Nb4CrMoB4 (P4/m)

Nb4CrMoB4 was modelled from Nb2FeB2 (P4/mbm) by replacing 50% of the Fe by Cr in an ordered pattern, then replacing Fe by Mo.

How was it computed?
We optimised the atoms and lattice with plane-wave PBEsol in VASP, keeping the symmetry. We then ran the hybrid HSE06 (our DFT code) on the result. For comparison we relaxed it with the machine-learned potential PET-OMat-S.

Computing times, on virtual CPUs of a shared AMD EPYC server
Method | k-points | One run
PBEsol (VASP) | 5×5×9 | not given
r2SCAN (GPAW) | 5×5×9 | 2.4 min on 4 CPUs
SCAN+rVV10 (VASP) | 5×5×9 | not given
HSE06 (our DFT code) | 5×5×9 | not given
PET-OMat-S | n/a | under 1 s on 1 CPU
One run is the wall time to compute the 10-atom cell from scratch, at fixed geometry with those k-points, plus any analysis of its bands, orbitals and charges, which differs between methods.

The properties listed below are for a state with no moment on Cr. HSE06 tends to make a metal's bands too wide and its moments too large, so a GGA is often nearer to measurement. The density of states is a broadened average over interpolated bands, and can be 20% or more from the value at the Fermi level itself.

Where are the atoms?
data_Nb4CrMoB4
_symmetry_space_group_name_H-M 'P4/m'
_symmetry_Int_Tables_number 83
_cell_length_a 5.985
_cell_length_b 5.985
_cell_length_c 3.238
_cell_angle_alpha 90
_cell_angle_beta 90
_cell_angle_gamma 90
loop_
_atom_site_label
_atom_site_fract_x
_atom_site_fract_y
_atom_site_fract_z
B1 0.1086 0.3891 0.5
Cr1 0 0 0.5
Mo1 0.5 0.5 0.5
Nb1 0.3162 0.1765 0

What is known of its stability?
At 0 K, PET-OMat-S finds no imaginary vibration in a supercell of 20 atoms.

What does the calculation predict?
Formation energy (eV/atom): PBEsol gives −0.699, PET-OMat-S gives −0.623
Volume per atom (Å³): PBEsol gives 11.60, PET-OMat-S gives 11.99
Bulk modulus (GPa): PET-OMat-S gives 252
Density of states at E_F (states/eV per atom): PBEsol gives 0.33, HSE06 gives 0.25

It has no band gap in PBEsol, and the states at the Fermi level are mainly Nb d and Cr d. It has none in HSE06 either.